Relaxed structures: HfV2

The amount of W in HfV2 was varied, by putting it in place of one Hf atom in cells of 24 and 12 atoms. In each cell the atoms and the lattice relaxed.

HfV2 (Fd-3m), relaxed in LDA (GPAW):
{"group": "Fd-3m", "origin": 2, "cell": {"a": 7.152}, "sites": [["Hf", "8b", 0.125, 0.125, 0.625], ["V", "16c", 0, 0, 0]]}

HfV2 (Fd-3m), relaxed in revTPSS (VASP):
{"group": "Fd-3m", "origin": 2, "cell": {"a": 7.233}, "sites": [["Hf", "8b", 0.125, 0.125, 0.625], ["V", "16c", 0, 0, 0]]}

W substituting for Hf in HfV2 (Fd-3m), 12.5% W, relaxed in r2SCAN (VASP):
{"group": "P-43m", "cell": {"a": 7.248}, "sites": [["Hf", "3c", 0, 0.5, 0.5], ["Hf", "4e", 0.2482, 0.2482, 0.2482], ["V", "4e", 0.3737, 0.3737, 0.6263], ["V", "12i", 0.1202, 0.1202, 0.6327], ["W", "1a", 0, 0, 0]]}

W substituting for Hf in HfV2 (Fd-3m), 12.5% W, relaxed in PBEsol (Quantum ESPRESSO):
{"group": "P-43m", "cell": {"a": 7.18}, "sites": [["Hf", "3c", 0, 0.5, 0.5], ["Hf", "4e", 0.248, 0.248, 0.248], ["V", "4e", 0.3742, 0.3742, 0.6258], ["V", "12i", 0.1211, 0.1211, 0.6316], ["W", "1a", 0, 0, 0]]}

W substituting for Hf in HfV2 (Fd-3m), 12.5% W, relaxed in LDA (GPAW):
{"group": "P-43m", "cell": {"a": 7.114}, "sites": [["Hf", "3c", 0, 0.5, 0.5], ["Hf", "4e", 0.248, 0.248, 0.248], ["V", "4e", 0.3742, 0.3742, 0.6258], ["V", "12i", 0.1216, 0.1216, 0.6307], ["W", "1a", 0, 0, 0]]}

W substituting for Hf in HfV2 (Fd-3m), 12.5% W, relaxed in revTPSS (VASP):
{"group": "P-43m", "cell": {"a": 7.194}, "sites": [["Hf", "3c", 0, 0.5, 0.5], ["Hf", "4e", 0.2479, 0.2479, 0.2479], ["V", "4e", 0.3741, 0.3741, 0.6259], ["V", "12i", 0.1215, 0.1215, 0.631], ["W", "1a", 0, 0, 0]]}

W substituting for Hf in HfV2 (Fd-3m), 25% W, relaxed in r2SCAN (VASP):
{"group": "P-4m2", "cell": {"a": 5.058, "c": 7.304}, "sites": [["Hf", "1c", 0.5, 0.5, 0.5], ["Hf", "2g", 0, 0.5, 0.7555], ["V", "4j", 0, 0.2447, 0.3683], ["V", "4k", 0.2458, 0.5, 0.1184], ["W", "1a", 0, 0, 0]]}

W substituting for Hf in HfV2 (Fd-3m), 25% W, relaxed in PBEsol (Quantum ESPRESSO):
{"group": "P-4m2", "cell": {"a": 5.029, "c": 7.195}, "sites": [["Hf", "1c", 0.5, 0.5, 0.5], ["Hf", "2g", 0, 0.5, 0.7549], ["V", "4j", 0, 0.245, 0.3688], ["V", "4k", 0.246, 0.5, 0.1191], ["W", "1a", 0, 0, 0]]}

W substituting for Hf in HfV2 (Fd-3m), 25% W, relaxed in LDA (GPAW):
{"group": "P-4m2", "cell": {"a": 4.994, "c": 7.104}, "sites": [["Hf", "1c", 0.5, 0.5, 0.5], ["Hf", "2g", 0, 0.5, 0.7546], ["V", "4j", 0, 0.2456, 0.3695], ["V", "4k", 0.2464, 0.5, 0.1197], ["W", "1a", 0, 0, 0]]}

W substituting for Hf in HfV2 (Fd-3m), 25% W, relaxed in revTPSS (VASP):
{"group": "P-4m2", "cell": {"a": 5.039, "c": 7.213}, "sites": [["Hf", "1c", 0.5, 0.5, 0.5], ["Hf", "2g", 0, 0.5, 0.755], ["V", "4j", 0, 0.2456, 0.3694], ["V", "4k", 0.2462, 0.5, 0.1194], ["W", "1a", 0, 0, 0]]}
